Relaxed structures: La4CSe3

One point defect at a time was put into La4CSe3: Se-on-C antisite; Se vacancy (site 3 of 3); La vacancy (next to 2 C and 4 Se). The perfect cell has 32 atoms. Its lattice was held, and the atoms relaxed.

A neutral Se-on-C antisite in La4CSe3 (P2/c), 32-atom cell, relaxed in r2SCAN:
32
Lattice="5.0239 0 6.8139 0 8.5039 0 -9.8172 0 6.815" pbc="T T T"
Se -0.599 1.086 1.704
Se -0.599 5.324 1.704
La 0.662 3.195 3.409
La -2.936 0.879 3.585
La -2.954 5.545 3.615
La 0.407 7.472 3.586
Se -5.508 1.026 5.111
Se 1.913 1.088 5.111
Se -1.797 3.198 5.133
Se -5.508 5.284 5.111
Se 1.913 5.34 5.111
C -1.806 7.408 5.109
La -8.08 0.879 6.637
La -8.061 5.545 6.607
La 3.419 7.472 6.635
La -0.66 5.517 6.696
La 3.163 3.195 6.812
La -3.997 7.571 6.841
La -0.839 0.9 6.857
La -4.15 2.941 6.996
C -2.996 1.101 8.518
Se -6.727 3.192 8.508
Se 0.735 3.192 8.528
Se -2.996 5.28 8.518
Se -6.739 7.447 8.515
Se 0.747 7.447 8.521
La -1.841 2.941 10.04
La -5.153 0.9 10.179
La -1.994 7.571 10.195
La -5.332 5.517 10.34
Se -4.194 3.198 11.903
C -4.185 7.408 11.928

A neutral Se-on-C antisite in La4CSe3 (P2/c), 32-atom cell, relaxed in PBEsol:
32
Lattice="4.9562 0 6.7145 0 8.3765 0 -9.6873 0 6.7173" pbc="T T T"
Se -0.591 1.071 1.679
Se -0.591 5.25 1.679
La 0.65 3.154 3.362
La -2.907 0.876 3.513
La -2.919 5.444 3.547
La 0.417 7.361 3.524
Se -5.435 1.015 5.038
Se 1.887 1.071 5.036
Se -5.435 5.197 5.038
Se 1.887 5.264 5.036
C -1.788 7.31 5.045
Se -1.78 3.143 5.059
La -7.951 5.444 6.529
La 3.357 7.361 6.549
La -7.963 0.876 6.562
La -0.641 5.414 6.605
La 3.123 3.154 6.71
La -3.96 7.447 6.734
La -0.811 0.893 6.754
La -4.106 2.918 6.888
C -2.957 1.067 8.395
Se -6.64 3.147 8.385
Se 0.726 3.147 8.405
Se -2.957 5.208 8.395
Se -6.647 7.332 8.398
Se 0.733 7.332 8.392
La -1.807 2.918 9.902
La -5.103 0.893 10.036
La -1.954 7.447 10.056
La -5.273 5.414 10.185
Se -4.134 3.143 11.731
C -4.126 7.31 11.745

A neutral Se vacancy (site 3 of 3) in La4CSe3 (P2/c), 32-atom cell, relaxed in r2SCAN:
31
Lattice="5.0239 0 6.8139 0 8.5039 0 -9.8172 0 6.815" pbc="T T T"
C -0.578 1.13 1.693
Se -0.602 5.301 1.708
La 0.56 2.959 3.23
La -2.814 0.924 3.396
La 0.342 7.6 3.437
La -2.97 5.529 3.573
Se -5.525 1.048 5.14
Se 1.93 1.048 5.082
Se -1.797 3.203 5.111
Se -5.504 5.316 5.137
Se 1.909 5.316 5.084
C -1.797 7.396 5.111
La -0.625 5.529 6.649
La -8.052 5.585 6.654
La -0.781 0.924 6.825
La -3.937 7.6 6.785
La 3.43 7.582 6.792
La -8.243 0.877 6.884
La -4.155 2.959 6.992
La 3.264 2.966 6.975
C -3.017 1.13 8.529
Se -6.706 3.203 8.518
Se 0.714 3.193 8.518
Se -2.993 5.301 8.514
Se 0.714 7.444 8.518
La -1.835 2.966 10.06
La -5.169 0.877 10.152
La -2.001 7.582 10.244
La -5.36 5.585 10.382
Se -4.194 3.192 11.925
C -4.194 7.355 11.925

A neutral Se vacancy (site 3 of 3) in La4CSe3 (P2/c), 32-atom cell, relaxed in PBEsol:
31
Lattice="4.9562 0 6.7145 0 8.3765 0 -9.6873 0 6.7173" pbc="T T T"
C -0.568 1.086 1.662
Se -0.589 5.236 1.678
La 0.554 2.94 3.192
La -2.793 0.92 3.344
La 0.328 7.488 3.396
La -2.936 5.419 3.506
Se 1.905 1.038 4.999
Se -1.774 3.147 5.037
Se 1.881 5.23 5.009
C -1.774 7.298 5.037
Se -5.453 1.038 5.075
Se -5.429 5.23 5.065
La -0.613 5.419 6.568
La -7.943 5.472 6.558
La -0.755 0.92 6.73
La -3.877 7.488 6.678
La 3.359 7.467 6.69
La -8.134 0.87 6.785
La -4.102 2.94 6.882
La 3.212 2.942 6.864
C -2.98 1.086 8.412
Se -6.618 3.159 8.396
Se 0.704 3.152 8.394
Se -2.96 5.236 8.396
Se 0.704 7.329 8.394
La -1.804 2.942 9.925
La -5.101 0.87 10.006
La -1.951 7.467 10.099
La -5.292 5.472 10.233
Se -4.14 3.136 11.753
C -4.14 7.254 11.753

A neutral La vacancy (next to 2 C and 4 Se) in La4CSe3 (P2/c), 32-atom cell, relaxed in r2SCAN:
31
Lattice="5.0239 0 6.8139 0 8.5039 0 -9.8172 0 6.815" pbc="T T T"
Se -0.56 5.346 1.689
C -0.901 1.206 1.834
La 0.572 2.859 3.1
La -2.813 0.922 3.395
La 0.395 7.58 3.5
La -2.942 5.526 3.581
Se -5.469 1.052 5.082
Se 1.938 1.073 5.119
Se -1.752 3.199 5.109
Se -5.481 5.316 5.104
C -1.745 7.34 5.135
Se 1.912 5.349 5.157
La -8.039 5.614 6.571
La -0.619 5.535 6.663
La -4.014 7.584 6.802
La 3.658 7.735 6.786
La -0.79 0.913 6.855
La -4.177 2.959 6.967
La 3.272 2.963 7.025
Se -6.649 3.227 8.532
Se 0.695 3.21 8.524
Se -2.991 5.293 8.523
Se 0.739 7.432 8.514
Se -6.742 7.513 8.482
C -3.034 1.11 8.575
La -1.826 2.97 10.101
La -5.183 0.934 10.158
La -5.439 5.489 10.342
La -2.058 7.587 10.3
C -4.255 7.135 11.74
Se -4.177 3.17 11.96

A neutral La vacancy (next to 2 C and 4 Se) in La4CSe3 (P2/c), 32-atom cell, relaxed in PBEsol:
31
Lattice="4.9562 0 6.7145 0 8.3765 0 -9.6873 0 6.7173" pbc="T T T"
Se -0.557 5.268 1.663
C -0.875 1.159 1.841
La 0.571 2.857 3.086
La -2.797 0.909 3.359
La 0.402 7.49 3.41
La -2.906 5.425 3.518
Se -5.412 1.04 5.025
Se 1.904 1.063 5.049
Se -1.73 3.146 5.038
Se -5.409 5.234 5.032
Se 1.887 5.259 5.072
C -1.733 7.242 5.064
La -7.933 5.519 6.488
La -0.604 5.44 6.568
La -3.968 7.465 6.705
La 3.564 7.595 6.685
La -0.771 0.905 6.764
La -4.123 2.932 6.863
La 3.237 2.929 6.914
Se -6.654 7.415 8.346
C -2.976 1.084 8.439
Se -6.576 3.17 8.393
Se 0.695 3.164 8.399
Se -2.947 5.219 8.4
Se 0.737 7.318 8.386
La -5.113 0.905 10.041
La -1.792 2.948 9.965
La -2.012 7.471 10.142
La -5.369 5.387 10.173
C -4.22 7.046 11.545
Se -4.109 3.114 11.799
